Relaxed structures: ZrTiFe2H2

Films of ZrTiFe2H2 with (010) faces were cut to different thicknesses. Each has the bulk's composition, and bare surfaces. Indices refer to the conventional cell of the ordered crystal (Amm2). The in-plane lattice was held at the bulk's, and all atoms relaxed.

The (010) surface of ZrTiFe2H2 (Amm2), 6.0 Å film, spin-polarized, relaxed in PBE:
24
Lattice="10.0331 0 0 0 4.1933 0 0 0 17.49" pbc="T T F"
H 8.095 2.097 6.289
H 6.589 0 6.421
Fe 9.797 2.097 6.457
Zr 3.478 0 6.619
Ti 6.124 2.097 6.627
H 3.121 2.097 6.772
Fe 0.863 0 6.993
Zr 8.527 0 7.712
Fe 5.826 0 7.837
Fe 4.213 2.097 7.947
Ti 1.628 2.097 8.156
H 1.938 0 8.289
H 6.955 0 9.201
Ti 6.645 2.097 9.334
Fe 9.23 2.097 9.543
Fe 0.809 0 9.653
Zr 3.51 0 9.778
Fe 5.879 0 10.497
H 8.137 2.097 10.718
Zr 8.494 0 10.871
Ti 1.108 2.097 10.863
Fe 4.78 2.097 11.033
H 1.573 0 11.069
H 3.078 2.097 11.201

The (010) surface of ZrTiFe2H2 (Amm2), 9.0 Å film, spin-polarized, relaxed in PBE:
36
Lattice="10.0331 0 0 0 4.1933 0 0 0 20.4833" pbc="T T F"
Fe 9.912 2.097 6.203
Zr 3.465 0 6.416
H 6.717 0 6.493
H 3.004 2.097 6.667
Ti 6.137 2.097 6.67
Fe 0.866 0 6.866
Zr 8.591 0 7.845
Fe 4.166 2.097 7.771
Fe 5.898 0 7.884
Ti 1.52 2.097 8.089
H 1.856 0 8.23
H 8.076 2.097 8.338
H 6.737 0 9.426
Zr 3.621 0 9.494
H 3.278 2.097 9.456
Ti 6.405 2.097 9.471
Fe 9.216 2.097 9.505
Fe 0.832 0 9.598
Fe 5.848 0 10.886
Zr 8.637 0 10.99
Ti 1.389 2.097 11.012
Fe 4.2 2.097 10.979
H 8.294 2.097 11.027
H 1.721 0 11.057
H 3.06 2.097 12.145
H 6.873 0 12.254
Ti 6.536 2.097 12.394
Fe 0.882 0 12.599
Zr 3.574 0 12.638
Fe 9.183 2.097 12.712
Fe 5.883 0 13.618
Ti 1.121 2.097 13.813
H 8.02 2.097 13.817
H 1.701 0 13.99
Zr 8.481 0 14.067
Fe 4.896 2.097 14.28
